Computed properties of InAlSi2 (P4/mmm)

InAlSi2 was derived from InAlSn2 (P4/mmm) by replacing Sn by Si.

r2SCAN: meta-GGA DFT (our DFT code), gave the structure
HSE06: hybrid DFT (our DFT code), relaxed for itself
PBEsol: plane-wave DFT (our DFT code), relaxed for itself
RPA@r2SCAN: random-phase approximation (VASP), at the r2SCAN geometry

Computing times, on virtual CPUs of a shared AMD EPYC server
Method | k-points | One run
r2SCAN (our DFT code) | 11×11×5 | 23 s on 1 CPU
r2SCAN (VASP) | 11×11×5 | not given
PBEsol (our DFT code) | 11×11×5 | 14 s on 1 CPU
r2SCAN-L (VASP) | 11×11×5 | not given
SCAN (VASP) | 11×11×5 | not given
HSE06 (our DFT code) | 9×9×4 | 34 s on 2 CPUs
RPA@r2SCAN (VASP) | n/a | not given
One run is the wall time to compute the 4-atom cell from scratch, at fixed geometry with those k-points, plus any analysis of its bands, orbitals and charges, which differs between methods. The RPA's time for a cell covers about twenty starts of its program, on the primitive cell and several k-meshes, which count as one run.

The cell's proportions changed by 34% as it relaxed. A machine-learned potential finds that this structure, once disturbed, distorts and gains at least 76 meV per atom. The RPA's numerical error is about 5 meV per atom in a crystal with a clear gap and 15 in one without, or at times three times that, so it doesn't resolve smaller differences. HSE06 tends to make a metal's bands too wide and its moments too large, so a GGA is often nearer to measurement. The density of states is a broadened average over interpolated bands, and can be 20% or more from the value at the Fermi level itself.

The crystal is tetragonal (P4/mmm). Its primitive cell in extended XYZ format, in Å:
4
Lattice="3.4401 0 0 0 3.4401 0 0 0 6.2983" pbc="T T T"
Al 0 0 3.149
In 0 0 0
Si 1.72 1.72 1.954
Si 1.72 1.72 4.345

Property | Method and value
Formation energy (eV/atom) | r2SCAN gives 0.416, HSE06 gives 0.391, PBEsol gives 0.271, RPA@r2SCAN gives 0.381
Volume per atom (Å³) | r2SCAN gives 18.63, HSE06 gives 18.90, PBEsol gives 18.21
Bulk modulus (GPa) | PBEsol gives 60
Density of states at E_F (states/eV per atom) | r2SCAN gives 0.43, HSE06 gives 0.34, PBEsol gives 0.46
Shear modulus (GPa) | PBEsol gives 9
Debye temperature from elasticity (K) | PBEsol gives 179
Highest phonon at Γ (cm⁻¹) | r2SCAN gives 338, HSE06 gives 273, PBEsol gives 290

It has no band gap in r2SCAN. It has none in HSE06 either.

At 0 K, r2SCAN finds no imaginary vibration at the zone centre, though HSE06 finds it unstable against strain. In r2SCAN it is unstable against its elements.